Relaxed structures: InAlAs2

One point defect at a time was put into InAlAs2: Al vacancy (site 2 of 2); Al-on-In antisite (site 1 of 2); Al-on-As antisite (next to 1 Al and 3 In). The perfect cell has 32 atoms. Its lattice was held, and the atoms relaxed.

InAlAs2 (Ima2), relaxed in PBE:
{"group": "Ima2", "cell": {"a": 8.415, "b": 8.42, "c": 11.896}, "sites": [["Al", "4a", 0, 0, 0.1252], ["Al", "4b", 0.25, 0.2494, 0.3755], ["As", "4b", 0.25, 0.0106, 0.245], ["As", "4b", 0.25, 0.0114, 0.7561], ["As", "8c", 0.0109, 0.2391, 0.0002], ["In", "4a", 0, 0, 0.6246], ["In", "4b", 0.25, 0.7487, 0.8753]]}

A neutral Al vacancy (site 2 of 2) in InAlAs2 (Ima2), 32-atom cell, spin-polarized, relaxed in PBE:
31
Lattice="-4.2096 7.286 0.0037 -4.2031 -2.4319 6.8784 8.4161 4.859 6.8606" pbc="T T T"
Al -2.124 3.638 2.553
In 2.088 3.635 2.59
Al -4.223 7.27 2.555
Al -0.015 7.279 2.597
As -2.109 6.068 3.32
As -0.097 2.372 3.458
In -2.112 -1.205 5.878
In -4.2 2.411 5.88
Al 0.007 2.431 6.003
In 6.247 6.036 5.986
In -2.075 6.087 5.992
In 4.202 2.55 6.109
In 2.206 6.005 6.111
As -2.011 1.264 6.827
As 2.208 8.561 6.832
As 6.245 8.555 6.899
As 4.219 12.062 6.901
As 2.017 1.274 6.963
As 0.01 4.748 6.965
As -4.205 4.856 6.968
As 4.268 4.892 7.442
Al 2.079 1.224 9.484
Al -0.002 4.826 9.485
In 2.149 8.525 9.479
As 6.223 3.837 10.086
As 4.332 7.11 10.087
As 2.065 3.617 10.201
As -2.114 3.729 10.297
As -4.135 7.227 10.299
As -0.076 7.24 10.323
Al 0.021 7.294 12.86

A neutral Al-on-In antisite (site 1 of 2) in InAlAs2 (Ima2), 32-atom cell, relaxed in PBE:
32
Lattice="-4.2096 7.286 0.0037 -4.2031 -2.4319 6.8784 8.4161 4.859 6.8606" pbc="T T T"
As -2.196 3.696 0.081
As -4.21 7.18 0.083
Al -2.141 3.641 2.584
In 2.099 3.641 2.587
Al -4.228 7.254 2.586
Al 0.004 7.289 2.593
As -2.105 6.071 3.335
As -0.113 2.362 3.471
In -4.227 2.434 5.988
Al -0.001 2.426 6.012
In -6.315 6.047 5.99
In -2.098 6.073 6.013
In 2.099 6.094 6.038
In 0.016 9.699 6.04
Al 4.213 9.72 6.015
As -2.021 1.259 6.82
As 2.013 1.267 6.948
As 0.002 4.749 6.95
As -4.205 4.856 7.004
As 4.21 4.859 6.986
As 2.213 8.563 6.968
Al 4.205 4.854 9.45
Al 2.107 8.501 9.45
Al 0.022 4.885 9.453
Al -2.067 8.501 9.455
As 2.109 3.643 10.2
As 4.186 7.284 10.183
As 2.091 10.91 10.184
As -2.086 3.765 10.258
As -4.09 7.233 10.259
As 0.028 7.3 10.316
In 2.115 3.645 12.878

A neutral Al-on-As antisite (next to 1 Al and 3 In) in InAlAs2 (Ima2), 32-atom cell, spin-polarized, relaxed in PBE:
32
Lattice="-4.2096 7.286 0.0037 -4.2031 -2.4319 6.8784 8.4161 4.859 6.8606" pbc="T T T"
Al 0.002 -0.001 2.593
Al -2.103 3.643 2.595
In 2.101 3.642 2.576
As -2.1 6.073 3.328
As -2.068 -1.138 3.425
As -4.122 2.417 3.427
As -0.084 2.379 3.478
In 4.206 2.462 5.928
In 2.131 6.052 5.93
Al 0.003 2.428 6.017
In -2.098 6.073 5.999
Al 4.203 9.714 6.016
In -4.225 2.435 6.061
In -6.313 6.048 6.063
As -2.014 1.262 6.832
As 2.182 8.546 6.817
As 2.03 1.27 6.919
As 0.012 4.762 6.921
As 6.201 8.535 6.95
As -4.198 4.86 7.01
As 4.18 12.033 6.952
Al 4.173 4.837 7.107
Al -4.211 4.851 9.445
Al 0.006 4.871 9.421
Al -2.087 8.494 9.422
In 2.088 8.49 9.447
Al 4.262 4.887 9.631
As 2.109 3.643 10.174
As -2.103 3.76 10.182
As -4.103 7.221 10.184
As -0.088 7.232 10.35
In 2.082 3.626 12.844
